SnPd2Te3Se3 (P3m1)

SnPd2Te3Se3 was modelled from PtPd2Te3Se3 (P3m1; itself made from PdTeSe by substitution) by replacing Pt by Sn.

How was it computed?
We optimised the atoms and lattice with plane-wave r2SCAN in VASP, keeping the symmetry. For comparison we relaxed it with PBEsol (VASP) and the machine-learned potential MACE-MPA-0.

Computing times, on virtual CPUs of a shared Intel Xeon server
Method | k-points | One run
r2SCAN (VASP) | 10×10×3 | 4.4 min on 2 CPUs
PBEsol (VASP) | 10×10×3 | 2.7 min on 1 CPU
MACE-MPA-0 | n/a | under 1 s on 1 CPU
One run is the wall time to compute the 9-atom cell from scratch, at fixed geometry with those k-points, plus any analysis of its bands, orbitals and charges, which differs between methods.

The density of states is a broadened average over interpolated bands, and can be 20% or more from the value at the Fermi level itself.

Where are the atoms?
data_SnPd2Te3Se3
_symmetry_space_group_name_H-M 'P3m1'
_symmetry_Int_Tables_number 156
_cell_length_a 3.961
_cell_length_b 3.961
_cell_length_c 16.647
_cell_angle_alpha 90
_cell_angle_beta 90
_cell_angle_gamma 120
loop_
_atom_site_label
_atom_site_fract_x
_atom_site_fract_y
_atom_site_fract_z
Se1 0.6667 0.3333 0.0589
Se2 0.6667 0.3333 0.4353
Se3 0.6667 0.3333 0.7587
Pd1 0.3333 0.6667 0.9852
Pd2 0.3333 0.6667 0.6842
Te1 0 0 0.2324
Te2 0 0 0.6014
Te3 0 0 0.904
Sn1 0.3333 0.6667 0.3399

What is known of its stability?
At 0 K, MACE-MPA-0 finds no imaginary vibration in a supercell of 36 atoms.

What does the calculation predict?
Formation energy (eV/atom): r2SCAN gives −0.283, PBEsol gives −0.300, MACE-MPA-0 gives −0.290
Volume per atom (Å³): r2SCAN gives 25.13, PBEsol gives 23.14, MACE-MPA-0 gives 25.45
Bulk modulus (GPa): MACE-MPA-0 gives 30
Density of states at E_F (states/eV per atom): r2SCAN gives 0.40, PBEsol gives 0.46

It has no band gap in r2SCAN, and the states at the Fermi level are mainly Te p, Se p and Pd d.